In6Ga2N (Fm-3m)

This crystal was built from Sc6Ga2N (Fm-3m) by replacing Sc by In.

Method
r2SCAN: meta-GGA DFT (our DFT code), gave the structure
HSE06: hybrid DFT (our DFT code), relaxed for itself
PBEsol: plane-wave DFT (our DFT code), relaxed for itself
MACE-MPA-0: machine-learned potential, relaxed for itself

Computing times, on virtual CPUs of a shared AMD EPYC server
Method | k-points | One run
r2SCAN (our DFT code) | 6×6×6 | 35 s on 1 CPU
PBEsol (our DFT code) | 6×6×6 | 26 s on 1 CPU
mTASK (VASP) | 6×6×6 | not given
revTPSS (VASP) | 6×6×6 | not given
HSE06 (our DFT code) | 6×6×6 | 47 s on 8 CPUs
MACE-MPA-0 | n/a | under 1 s on 1 CPU
One run is the wall time to compute the 9-atom cell from scratch, at fixed geometry with those k-points, plus any analysis of its bands, orbitals and charges, which differs between methods.

A machine-learned potential finds that this structure, once disturbed, distorts and gains at least 87 meV per atom. r2SCAN: This metal's shear constants change too much with the k-mesh or smearing to give. HSE06 tends to make a metal's bands too wide and its moments too large, so a GGA is often nearer to measurement. The density of states is a broadened average over interpolated bands, and can be 20% or more from the value at the Fermi level itself.

Structure
The crystal is cubic, Fm-3m (No. 225), with a = 9.336 Å. Its sites are N 4a (0, 0, 0); In 24e (0, 0, 0.253); Ga 8c (1/4, 1/4, 1/4).

Properties
Property | r2SCAN | HSE06 | PBEsol | MACE-MPA-0
Formation energy (eV/atom) | 0.265 | 0.294 | 0.231 | 0.200
Volume per atom (Å³) | 22.60 | 23.00 | 22.14 | 22.84
Density of states at E_F (states/eV per atom) | 0.29 | 0.25 | 0.30 | n/a
Highest phonon at Γ (cm⁻¹) | n/a | 191 | 212 | 161

It has no band gap in r2SCAN, and the states at the Fermi level are mainly In p and Ga p. It has none in HSE06 either. With 8×8×8 k-points in place of 6×6×6, r2SCAN gives a density of states at E_F of 0.38 states/eV per atom.

Stability
At 0 K, r2SCAN finds it unstable against strain. In r2SCAN it is unstable against its elements.